Relaxed structures: CS14

Hydrostatic pressure was applied to CS14. The atoms and the lattice relaxed at each pressure.

CS14 (R-3m), relaxed in r2SCAN+D3(BJ) (our DFT code):
{"group": "R-3m", "cell": {"a": 10.729, "c": 11.542}, "sites": [["C", "3b", 0, 0, 0.5], ["S", "6c", 0, 0, 0.3655], ["S", "18f", 0, 0.3079, 0], ["S", "18h", 0.0742, 0.5371, 0.7654]]}

CS14 (R-3m), relaxed in HSE06+D3(BJ) (our DFT code):
{"group": "R-3m", "cell": {"a": 10.631, "c": 11.39}, "sites": [["C", "3b", 0, 0, 0.5], ["S", "6c", 0, 0, 0.3641], ["S", "18f", 0, 0.3073, 0], ["S", "18h", 0.0765, 0.5383, 0.7666]]}

CS14 (R-3m), relaxed in PBEsol+D3(BJ) (SIESTA):
{"group": "R-3m", "cell": {"a": 10.284, "c": 10.938}, "sites": [["C", "3b", 0, 0, 0.5], ["S", "6c", 0, 0, 0.3551], ["S", "18f", 0, 0.3205, 0], ["S", "18h", 0.0674, 0.5337, 0.7745]]}

CS14 (R-3m), at 1.5 GPa, relaxed in r2SCAN+D3(BJ) (our DFT code):
{"group": "R-3m", "cell": {"a": 10.387, "c": 11.17}, "sites": [["C", "3b", 0, 0, 0.5], ["S", "6c", 0, 0, 0.3611], ["S", "18f", 0, 0.3141, 0], ["S", "18h", 0.0719, 0.5359, 0.7699]]}

CS14 (R-3m), at 1.5 GPa, relaxed in HSE06+D3(BJ) (our DFT code):
{"group": "R-3m", "cell": {"a": 10.29, "c": 11.043}, "sites": [["C", "3b", 0, 0, 0.5], ["S", "6c", 0, 0, 0.36], ["S", "18f", 0, 0.3136, 0], ["S", "18h", 0.0739, 0.5369, 0.7709]]}

CS14 (R-3m), at 1.5 GPa, relaxed in PBEsol+D3(BJ) (SIESTA):
{"group": "R-3m", "cell": {"a": 10.037, "c": 10.74}, "sites": [["C", "3b", 0, 0, 0.5], ["S", "6c", 0, 0, 0.3525], ["S", "18f", 0, 0.3237, 0], ["S", "18h", 0.0679, 0.534, 0.778]]}

CS14 (R-3m), at 3 GPa, relaxed in r2SCAN+D3(BJ) (our DFT code):
{"group": "R-3m", "cell": {"a": 10.166, "c": 10.969}, "sites": [["C", "3b", 0, 0, 0.5], ["S", "6c", 0, 0, 0.3586], ["S", "18f", 0, 0.3174, 0], ["S", "18h", 0.0714, 0.5357, 0.7728]]}

CS14 (R-3m), at 3 GPa, relaxed in rVV10 (our DFT code):
{"group": "R-3m", "cell": {"a": 10.227, "c": 10.973}, "sites": [["C", "3b", 0, 0, 0.5], ["S", "6c", 0, 0, 0.3575], ["S", "18f", 0, 0.3188, 0], ["S", "18h", 0.0716, 0.5358, 0.775]]}

CS14 (R-3m), at 3 GPa, relaxed in r2SCAN+D3(BJ)-ATM (our DFT code):
{"group": "R-3m", "cell": {"a": 10.188, "c": 10.987}, "sites": [["C", "3b", 0, 0, 0.5], ["S", "6c", 0, 0, 0.3589], ["S", "18f", 0, 0.3171, 0], ["S", "18h", 0.0714, 0.5357, 0.7725]]}

CS14 (R-3m), at 3 GPa, relaxed in HSE06+D3(BJ) (our DFT code):
{"group": "R-3m", "cell": {"a": 10.066, "c": 10.853}, "sites": [["C", "3b", 0, 0, 0.5], ["S", "6c", 0, 0, 0.3576], ["S", "18f", 0, 0.3173, 0], ["S", "18h", 0.073, 0.5365, 0.7736]]}

CS14 (R-3m), at 3 GPa, relaxed in PBEsol+D3(BJ) (SIESTA):
{"group": "R-3m", "cell": {"a": 9.844, "c": 10.618}, "sites": [["C", "3b", 0, 0, 0.5], ["S", "6c", 0, 0, 0.3508], ["S", "18f", 0, 0.3259, 0], ["S", "18h", 0.069, 0.5345, 0.7807]]}

CS14 (R-3m), at 4.5 GPa, relaxed in r2SCAN+D3(BJ) (our DFT code):
{"group": "R-3m", "cell": {"a": 9.994, "c": 10.832}, "sites": [["C", "3b", 0, 0, 0.5], ["S", "6c", 0, 0, 0.3569], ["S", "18f", 0, 0.3197, 0], ["S", "18h", 0.0716, 0.5358, 0.775]]}

CS14 (R-3m), at 4.5 GPa, relaxed in rVV10 (our DFT code):
{"group": "R-3m", "cell": {"a": 10.06, "c": 10.856}, "sites": [["C", "3b", 0, 0, 0.5], ["S", "6c", 0, 0, 0.356], ["S", "18f", 0, 0.3208, 0], ["S", "18h", 0.0722, 0.5361, 0.7771]]}

CS14 (R-3m), at 4.5 GPa, relaxed in r2SCAN+D3(BJ)-ATM (our DFT code):
{"group": "R-3m", "cell": {"a": 10.014, "c": 10.847}, "sites": [["C", "3b", 0, 0, 0.5], ["S", "6c", 0, 0, 0.3571], ["S", "18f", 0, 0.3195, 0], ["S", "18h", 0.0716, 0.5358, 0.7747]]}

CS14 (R-3m), at 4.5 GPa, relaxed in HSE06+D3(BJ) (our DFT code):
{"group": "R-3m", "cell": {"a": 9.891, "c": 10.724}, "sites": [["C", "3b", 0, 0, 0.5], ["S", "6c", 0, 0, 0.356], ["S", "18f", 0, 0.3198, 0], ["S", "18h", 0.073, 0.5365, 0.7757]]}

CS14 (R-3m), at 4.5 GPa, relaxed in PBEsol+D3(BJ) (SIESTA):
{"group": "R-3m", "cell": {"a": 9.679, "c": 10.533}, "sites": [["C", "3b", 0, 0, 0.5], ["S", "6c", 0, 0, 0.3497], ["S", "18f", 0, 0.3276, 0], ["S", "18h", 0.0704, 0.5352, 0.7827]]}

CS14 (R-3m), at 6 GPa, relaxed in r2SCAN+D3(BJ) (our DFT code):
{"group": "R-3m", "cell": {"a": 9.85, "c": 10.727}, "sites": [["C", "3b", 0, 0, 0.5], ["S", "6c", 0, 0, 0.3556], ["S", "18f", 0, 0.3215, 0], ["S", "18h", 0.0721, 0.5361, 0.7768]]}

CS14 (R-3m), at 6 GPa, relaxed in rVV10 (our DFT code):
{"group": "R-3m", "cell": {"a": 9.917, "c": 10.768}, "sites": [["C", "3b", 0, 0, 0.5], ["S", "6c", 0, 0, 0.355], ["S", "18f", 0, 0.3223, 0], ["S", "18h", 0.0731, 0.5365, 0.7788]]}

CS14 (R-3m), at 6 GPa, relaxed in r2SCAN+D3(BJ)-ATM (our DFT code):
{"group": "R-3m", "cell": {"a": 9.869, "c": 10.741}, "sites": [["C", "3b", 0, 0, 0.5], ["S", "6c", 0, 0, 0.3558], ["S", "18f", 0, 0.3213, 0], ["S", "18h", 0.072, 0.536, 0.7765]]}

CS14 (R-3m), at 6 GPa, relaxed in HSE06+D3(BJ) (our DFT code):
{"group": "R-3m", "cell": {"a": 9.739, "c": 10.63}, "sites": [["C", "3b", 0, 0, 0.5], ["S", "6c", 0, 0, 0.3548], ["S", "18f", 0, 0.3219, 0], ["S", "18h", 0.0733, 0.5366, 0.7774]]}

CS14 (R-3m), at 6 GPa, relaxed in PBEsol+D3(BJ) (SIESTA):
{"group": "R-3m", "cell": {"a": 9.541, "c": 10.467}, "sites": [["C", "3b", 0, 0, 0.5], ["S", "6c", 0, 0, 0.3489], ["S", "18f", 0, 0.3289, 0], ["S", "18h", 0.072, 0.536, 0.7844]]}
